WMoO6 (P4/nmm)

The starting structure is that of WO3 (P4/nmm), with 1/2 of the W replaced by Mo in one ordered arrangement.

How was it computed?
PBEsol: plane-wave DFT (VASP), gave the structure
PET-OMat-S: machine-learned potential, relaxed for itself

Computing times, on virtual CPUs of a shared server
Method | k-points | One run
PBEsol (VASP) | 5×5×3 | 3.7 min on 2 CPUs
PET-OMat-S | n/a | under 1 s on 1 CPU
One run is the wall time to compute the 16-atom cell from scratch, at fixed geometry with those k-points, plus any analysis of its bands, orbitals and charges, which differs between methods.

Spin-orbit coupling is left out of the properties listed below, though the crystal holds W.

Where are the atoms?
The crystal is tetragonal (P4/nmm). Its primitive cell in extended XYZ format, in Å:
16
Lattice="-5.3023 0 0 0 -5.3023 0 0 0 7.9362" pbc="T T T"
O -2.651 0 7.903
O 0 -2.651 0.033
O -1.322 -1.329 5.966
O -1.322 -3.973 5.966
O -3.98 -3.973 5.966
O -3.98 -1.329 5.966
O -2.651 0 3.927
O 0 -2.651 4.009
O -1.329 -1.322 1.971
O -1.329 -3.98 1.971
O -3.973 -3.98 1.971
O -3.973 -1.322 1.971
Mo -2.651 0 1.698
Mo 0 -2.651 6.239
W -2.651 0 5.679
W 0 -2.651 2.257

Mo has 6 O at 1.73 to 2.23 Å; W has 6 O at 1.75 to 2.22 Å.

What does the calculation predict?
Property | Method and value
Band gap (eV) | PBEsol gives 0.15
Formation energy (eV/atom) | PBEsol gives −2.102
Volume per atom (Å³) | PBEsol gives 13.95, PET-OMat-S gives 14.32
Highest TO phonon at Γ (cm⁻¹) | PBEsol gives 1044, PET-OMat-S gives 987

The PBEsol gap is so narrow that the bands may be crossed or inverted.

What is known of its stability?
At 0 K, PBEsol finds it unstable, with imaginary vibration at the zone centre (down to 453i cm⁻¹).